Relaxed structures: SrC2N2S2

Biaxial strain was applied to SrC2N2S2 in the (001) plane. Positive strain is tensile. The atoms and the rest of the lattice relaxed, so that the only stress is the imposed one.

SrC2N2S2 (C2/c), relaxed in r2SCAN (VASP):
{"group": "C2/c", "cell": {"a": 10.016, "b": 6.609, "c": 8.119, "beta": 90.48}, "sites": [["C", "8f", 0.1187, 0.3608, 0.8959], ["N", "8f", 0.0594, 0.2195, 0.9469], ["S", "8f", 0.2015, 0.4494, 0.3236], ["Sr", "4e", 0, 0.0944, 0.25]]}

SrC2N2S2 (C2/c), -1% biaxial strain in the (001) plane, relaxed in r2SCAN (VASP):
{"group": "C2/c", "cell": {"a": 9.917, "b": 6.543, "c": 8.169, "beta": 90.92}, "sites": [["C", "8f", 0.1189, 0.3633, 0.3973], ["N", "8f", 0.0588, 0.2215, 0.4486], ["S", "8f", 0.2026, 0.446, 0.8249], ["Sr", "4e", 0, 0.0927, 0.75]]}

SrC2N2S2 (C2/c), -1% biaxial strain in the (001) plane, relaxed in PBEsol (VASP):
{"group": "C2/c", "cell": {"a": 9.856, "b": 6.455, "c": 8.062, "beta": 91.0}, "sites": [["C", "8f", 0.1209, 0.3676, 0.8984], ["N", "8f", 0.0598, 0.223, 0.9502], ["S", "8f", 0.2057, 0.4385, 0.3261], ["Sr", "4e", 0, 0.0899, 0.25]]}

SrC2N2S2 (C2/c), -2% biaxial strain in the (001) plane, relaxed in r2SCAN (VASP):
{"group": "C2/c", "cell": {"a": 9.818, "b": 6.477, "c": 8.225, "beta": 91.36}, "sites": [["C", "8f", 0.1191, 0.3657, 0.8988], ["N", "8f", 0.0583, 0.2234, 0.9505], ["S", "8f", 0.2037, 0.4427, 0.326], ["Sr", "4e", 0, 0.0908, 0.25]]}

SrC2N2S2 (C2/c), -2% biaxial strain in the (001) plane, relaxed in PBEsol (VASP):
{"group": "C2/c", "cell": {"a": 9.757, "b": 6.389, "c": 8.119, "beta": 91.4}, "sites": [["C", "8f", 0.1211, 0.3699, 0.8999], ["N", "8f", 0.0592, 0.2249, 0.9522], ["S", "8f", 0.2068, 0.4353, 0.3273], ["Sr", "4e", 0, 0.0881, 0.25]]}

SrC2N2S2 (C2/c), -3% biaxial strain in the (001) plane, relaxed in r2SCAN (VASP):
{"group": "C2/c", "cell": {"a": 9.718, "b": 6.411, "c": 8.289, "beta": 91.76}, "sites": [["C", "8f", 0.1192, 0.3678, 0.4002], ["N", "8f", 0.0577, 0.2251, 0.4525], ["S", "8f", 0.2046, 0.4397, 0.8269], ["Sr", "4e", 0, 0.0886, 0.75]]}

SrC2N2S2 (C2/c), -3% biaxial strain in the (001) plane, relaxed in PBEsol (VASP):
{"group": "C2/c", "cell": {"a": 9.657, "b": 6.324, "c": 8.182, "beta": 91.78}, "sites": [["C", "8f", 0.1212, 0.3719, 0.4014], ["N", "8f", 0.0587, 0.2266, 0.4543], ["S", "8f", 0.2077, 0.4323, 0.8282], ["Sr", "4e", 0, 0.0859, 0.75]]}

SrC2N2S2 (C2/c), -3% biaxial strain in the (001) plane, other dimensions held, relaxed in r2SCAN (VASP):
{"group": "C2/c", "cell": {"a": 9.717, "b": 6.411, "c": 8.117, "beta": 90.45}, "sites": [["C", "8f", 0.1195, 0.3704, 0.8996], ["N", "8f", 0.0572, 0.2262, 0.9508], ["S", "8f", 0.2061, 0.4357, 0.3276], ["Sr", "4e", 0, 0.0885, 0.25]]}

SrC2N2S2 (C2/c), -3% biaxial strain in the (001) plane, other dimensions held, relaxed in PBEsol (VASP):
{"group": "C2/c", "cell": {"a": 9.657, "b": 6.324, "c": 8.011, "beta": 90.52}, "sites": [["C", "8f", 0.1216, 0.3749, 0.4009], ["N", "8f", 0.0583, 0.2279, 0.4524], ["S", "8f", 0.2093, 0.4279, 0.8292], ["Sr", "4e", 0, 0.0857, 0.75]]}
